Crystal record: Pd12Ag3Pt5 (I4mm)

Pd12Ag3Pt5 was modelled from Pd3Cu2 (P4/mmm) by replacing Cu by Ag, then replacing 62.5% of the Ag by Pt in an ordered pattern.

How was it computed?
The geometry is from r2SCAN (our DFT code, 500 eV cutoff) under symmetry constraints. Values from PBEsol (our DFT code) and the machine-learned potential PET-OMat-S follow a separate relaxation.

Computing times, on virtual CPUs of a shared AMD EPYC server
Method | k-points | One run
r2SCAN (our DFT code) | 8×8×8 | 4.8 min on 2 CPUs
r2SCAN (VASP) | 8×8×8 | not given
PBEsol (our DFT code) | 8×8×8 | 3.5 min on 2 CPUs
r2SCAN-L (VASP) | 8×8×8 | not given
r2SCAN+SOC (our DFT code) | 8×8×8 | 4.2 min on 12 CPUs
PET-OMat-S | n/a | under 1 s on 1 CPU
One run is the wall time to compute the 20-atom cell from scratch, at fixed geometry with those k-points, plus any analysis of its bands, orbitals and charges, which differs between methods.

The density of states is a broadened average over interpolated bands, and can be 20% or more from the value at the Fermi level itself.

What does the calculation predict?
Property | Method and value
Formation energy (eV/atom) | r2SCAN gives −0.010, PBEsol gives 0.003, PET-OMat-S gives −0.015
Volume per atom (Å³) | r2SCAN gives 15.29, PBEsol gives 14.92, PET-OMat-S gives 15.65
Bulk modulus (GPa) | PET-OMat-S gives 172
Density of states within 0.4 eV of E_F (states/eV per atom) | r2SCAN gives 1.33, PBEsol gives 1.40

It has no band gap in r2SCAN, and the states at the Fermi level are mainly Pd d and Pt d.

What is known of its stability?
At 0 K, PET-OMat-S finds no imaginary vibration in a supercell of 80 atoms. Its r2SCAN energy of mixing from Pd3Ag2 and Pd3Pt2 in the P4/mmm structure is +25 meV/atom.

Where are the atoms?
The crystal is tetragonal (I4mm). Its primitive cell in extended XYZ format, in Å:
20
Lattice="2.8098 -2.8098 0 2.8098 2.8098 0 -2.8098 0 19.3667" pbc="T T T"
Pt 1.405 1.405 1.937
Pt 1.405 1.405 17.378
Pt 1.405 -1.405 5.862
Pt 1.405 1.405 13.543
Pt 1.405 -1.405 13.51
Ag 1.405 -1.405 1.94
Ag 1.405 -1.405 17.407
Ag 1.405 1.405 5.84
Pd 2.81 0 19.35
Pd 0 0 19.35
Pd 1.405 1.405 9.718
Pd 1.405 -1.405 9.698
Pd 0 0 3.895
Pd 2.81 0 3.895
Pd 0 0 15.451
Pd 2.81 0 15.451
Pd 0 0 7.792
Pd 2.81 0 7.792
Pd 0 0 11.612
Pd 2.81 0 11.612